Relaxed structures: Cr3AgO8

One point defect at a time was put into Cr3AgO8: Cr vacancy (6-fold site); Cr vacancy (4-fold site); Cu interstitial. The perfect cell has 36 atoms. Its lattice was held, and the atoms relaxed.

Cr3AgO8 (P-1), spin-polarized, relaxed in r2SCAN:
{"group": "P-1", "cell": {"a": 5.034, "b": 5.034, "c": 6.891, "alpha": 88.13, "beta": 88.13, "gamma": 65.95}, "sites": [["Ag", "1a", 0, 0, 0], ["Cr", "1b", 0, 0, 0.5], ["Cr", "2i", 0.352, 0.3521, 0.7213], ["O", "2i", 0.2124, 0.7175, 0.7025], ["O", "2i", 0.2233, 0.2235, 0.5495], ["O", "2i", 0.2614, 0.2614, 0.9297], ["O", "2i", 0.2825, 0.7877, 0.2975]]}

Cr3AgO8 (started in P-1), spin-polarized, relaxed in PBEsol (doubtful: it relaxed to a cell whose proportions differ from the given one's by over 8%):
{"group": "C2/m", "cell": {"a": 8.427, "b": 5.45, "c": 6.903, "beta": 93.51}, "sites": [["Ag", "2a", 0, 0, 0], ["Cr", "2c", 0, 0, 0.5], ["Cr", "4i", 0.1529, 0.5, 0.7194], ["O", "4i", 0.2187, 0, 0.4508], ["O", "4i", 0.2477, 0.5, 0.9292], ["O", "8j", 0.0391, 0.2448, 0.7]]}

A neutral Cr vacancy (6-fold site) in Cr3AgO8 (P-1), 36-atom cell, spin-polarized, relaxed in r2SCAN:
{"group": "P-1", "cell": {"a": 8.4, "b": 8.447, "c": 8.804, "alpha": 91.75, "beta": 115.07, "gamma": 118.09}, "sites": [["Ag", "1c", 0, 0.5, 0], ["Ag", "2i", 0.3241, 0.1638, 0.334], ["Cr", "2i", 0.1447, 0.4178, 0.4306], ["Cr", "2i", 0.1892, 0.2483, 0.9222], ["Cr", "2i", 0.328, 0.6649, 0.8271], ["Cr", "2i", 0.4976, 0.9036, 0.2354], ["O", "2i", 0.0304, 0.0531, 0.7708], ["O", "2i", 0.0309, 0.2469, 0.4884], ["O", "2i", 0.0345, 0.5544, 0.7329], ["O", "2i", 0.0637, 0.2848, 0.0027], ["O", "2i", 0.2858, 0.3891, 0.3626], ["O", "2i", 0.2897, 0.4248, 0.8464], ["O", "2i", 0.3038, 0.6165, 0.6027], ["O", "2i", 0.3463, 0.7172, 0.0511], ["O", "2i", 0.3492, 0.9314, 0.2922], ["O", "2i", 0.3569, 0.1408, 0.6084], ["O", "2i", 0.3637, 0.9039, 0.8043], ["O", "2i", 0.381, 0.2301, 0.0836]]}

A neutral Cr vacancy (6-fold site) in Cr3AgO8 (P-1), 36-atom cell, spin-polarized, relaxed in PBEsol (doubtful: it relaxed to a cell whose proportions differ from the given one's by over 8%):
{"group": "P-1", "cell": {"a": 8.323, "b": 8.427, "c": 8.795, "alpha": 92.76, "beta": 115.07, "gamma": 117.1}, "sites": [["Ag", "1c", 0, 0.5, 0], ["Ag", "2i", 0.3204, 0.1595, 0.335], ["Cr", "2i", 0.1424, 0.4167, 0.4298], ["Cr", "2i", 0.192, 0.2533, 0.9216], ["Cr", "2i", 0.3275, 0.6647, 0.8264], ["Cr", "2i", 0.498, 0.0917, 0.7651], ["O", "2i", 0.0299, 0.2456, 0.4862], ["O", "2i", 0.0364, 0.0581, 0.7694], ["O", "2i", 0.0414, 0.559, 0.7379], ["O", "2i", 0.0647, 0.2879, 0.0029], ["O", "2i", 0.2865, 0.3899, 0.3641], ["O", "2i", 0.2899, 0.4318, 0.846], ["O", "2i", 0.2995, 0.6147, 0.6055], ["O", "2i", 0.3468, 0.1313, 0.6078], ["O", "2i", 0.3484, 0.93, 0.29], ["O", "2i", 0.3546, 0.7237, 0.0476], ["O", "2i", 0.3655, 0.8959, 0.8066], ["O", "2i", 0.39, 0.242, 0.086]]}

A neutral Cr vacancy (4-fold site) in Cr3AgO8 (P-1), 36-atom cell, spin-polarized, relaxed in r2SCAN:
35
Lattice="-3.962 2.7401 -6.8814 8.4467 0 -0.009 0.2614 -5.4803 -6.8859" pbc="T T T"
O 4.258 -1.463 -11.735
O 0.184 -1.265 -11.52
O -2.106 -2.699 -10.764
Cr 4.839 -2.728 -10.405
Cr 0.366 -0.147 -10.394
O 2.751 -2.764 -9.876
O -1.434 0.06 -9.869
O 4.846 -1.398 -9.069
O 0.576 -4.122 -9.026
O 5.009 -4.042 -8.962
O 0.62 -1.319 -8.949
Cr 1.538 -2.74 -8.809
Cr -2.69 0 -8.79
O 2.115 -2.773 -7.325
O -2.13 -0.026 -7.299
O 2.868 -5.389 -6.974
Ag 0.716 -5.445 -6.853
Ag 4.282 -3.715 -6.773
Ag -0.071 1.092 -6.834
O 6.452 -2.823 -6.307
O 2.4 0.012 -6.301
Cr 7.296 -2.775 -4.953
O -0.185 -1.429 -4.857
Cr 3.136 -0.023 -4.903
O 4.093 -1.38 -4.751
O -0.001 1.258 -4.753
O 4.056 1.398 -4.758
O 6.221 -2.731 -3.701
O 2.009 -0.072 -3.701
Cr 0.116 0.097 -3.603
O 6.702 -0.032 -3.237
O 0.345 -1.391 -2.099
O 4.719 -1.338 -1.994
Cr 5.693 0.015 -1.947
O 6.552 0.032 -0.602

A neutral Cr vacancy (4-fold site) in Cr3AgO8 (P-1), 36-atom cell, spin-polarized, relaxed in PBEsol (doubtful):
35
Lattice="-3.8753 2.7252 -6.8426 8.4264 0 -0.1037 0.3379 -5.4504 -6.8944" pbc="T T T"
O 4.363 -1.448 -11.77
O 0.228 -1.261 -11.59
O -1.987 -2.726 -10.753
Cr 4.94 -2.705 -10.454
Cr 0.454 -0.167 -10.458
O 2.885 -2.755 -9.914
O -1.28 0.076 -9.856
O 4.973 -1.384 -9.147
O 0.703 -4.126 -9.049
O 5.146 -4.006 -8.991
O 0.74 -1.312 -9.03
Cr 1.665 -2.729 -8.849
Cr -2.543 0.017 -8.773
O 2.246 -2.724 -7.364
O -1.984 -0.014 -7.281
Ag 0.829 -5.416 -6.915
Ag 4.336 -3.817 -6.865
Ag 0.114 1.156 -6.803
O 6.429 -2.851 -6.393
O 2.313 0.065 -6.306
Cr 7.286 -2.766 -5.04
Cr 3.109 -0.01 -4.924
O -0.208 -1.385 -4.832
O 4.063 -1.377 -4.778
O 4.046 1.388 -4.768
O 0.061 1.265 -4.728
O 6.181 -2.722 -3.805
O 1.989 -0.086 -3.715
Cr 0.112 0.106 -3.614
O 6.745 -0.019 -3.297
O 0.393 -1.358 -2.128
O 4.801 -1.326 -1.99
Cr 5.764 0.028 -1.961
O 6.712 0.037 -0.656
O 2.581 0.024 -0.157

A neutral Cu interstitial in Cr3AgO8 (P-1), 36-atom cell, spin-polarized, relaxed in r2SCAN:
37
Lattice="-3.962 2.7401 -6.8814 8.4467 0 -0.009 0.2614 -5.4803 -6.8859" pbc="T T T"
O -1.465 -2.74 -13.304
Cu 2.07 -2.565 -12.128
Cr -0.814 -2.766 -11.849
O 4.342 -1.384 -11.778
O 0.271 -1.442 -11.7
O -1.969 -2.744 -10.688
Cr 4.573 -2.754 -10.374
Cr 0.407 -0.018 -10.312
O 2.637 -2.724 -10.242
O -1.505 -0.025 -10.024
O 4.796 -4.108 -8.966
O 4.83 -1.384 -9.006
O 0.661 -4.158 -8.894
O 0.614 -1.342 -8.939
Cr 1.59 -2.738 -8.836
Cr -2.633 -0.028 -8.831
O 2.465 -2.686 -7.492
O -1.923 -0.069 -7.395
Ag 4.541 -2.633 -6.911
Ag 0.243 -0.112 -6.897
O 6.668 -2.665 -6.402
O 2.415 -0.045 -6.404
Cr 7.395 -2.694 -4.967
Cr 3.155 -0.039 -4.983
O 4.115 -1.409 -4.856
O 4.089 1.372 -4.898
O -0.09 -1.337 -4.804
O -0.123 1.321 -4.81
O 6.273 -2.702 -3.765
O 2.036 -0.018 -3.779
Cr 0.139 0.003 -3.38
O 6.701 -0.001 -2.888
O 0.401 -1.37 -2.02
O 4.555 -1.37 -2.04
Cr 5.469 0.009 -1.811
O 6.01 0.035 -0.239
Ag 0.011 0.006 -0.037

A neutral Cu interstitial in Cr3AgO8 (P-1), 36-atom cell, spin-polarized, relaxed in PBEsol (doubtful: it relaxed to a cell whose proportions differ from the given one's by over 8%):
37
Lattice="-3.8753 2.7252 -6.8426 8.4264 0 -0.1037 0.3379 -5.4504 -6.8944" pbc="T T T"
O -1.382 -2.718 -13.299
Cu 2.179 -2.433 -12.189
Cr -0.702 -2.761 -11.845
O 4.397 -1.418 -11.84
O 0.416 -1.445 -11.685
O -1.873 -2.72 -10.68
Cr 4.709 -2.745 -10.444
O 2.755 -2.719 -10.279
Cr 0.522 0 -10.326
O -1.342 -0.032 -10.011
O 4.932 -4.064 -9.054
O 4.94 -1.385 -9.097
O 0.781 -1.33 -8.955
O 0.783 -4.113 -8.93
Cr 1.733 -2.721 -8.91
Cr -2.482 -0.03 -8.816
O 2.577 -2.709 -7.541
O -1.758 -0.086 -7.376
Ag 4.595 -2.588 -6.984
Ag 0.317 -0.09 -6.89
O 6.652 -2.617 -6.476
O 2.403 -0.062 -6.434
Cr 7.386 -2.683 -5.035
Cr 3.153 -0.045 -5.004
O 4.108 -1.437 -4.888
O 4.103 1.364 -4.926
O -0.053 -1.336 -4.76
O -0.137 1.264 -4.793
O 6.257 -2.669 -3.826
O 2.024 -0.017 -3.797
Cr 0.172 -0.014 -3.38
O 6.77 -0.014 -2.968
O 4.601 -1.374 -2.115
O 0.476 -1.334 -2.018
Cr 5.528 0.01 -1.882
O 6.087 0.04 -0.302
Ag 8.426 -0.027 -0.136
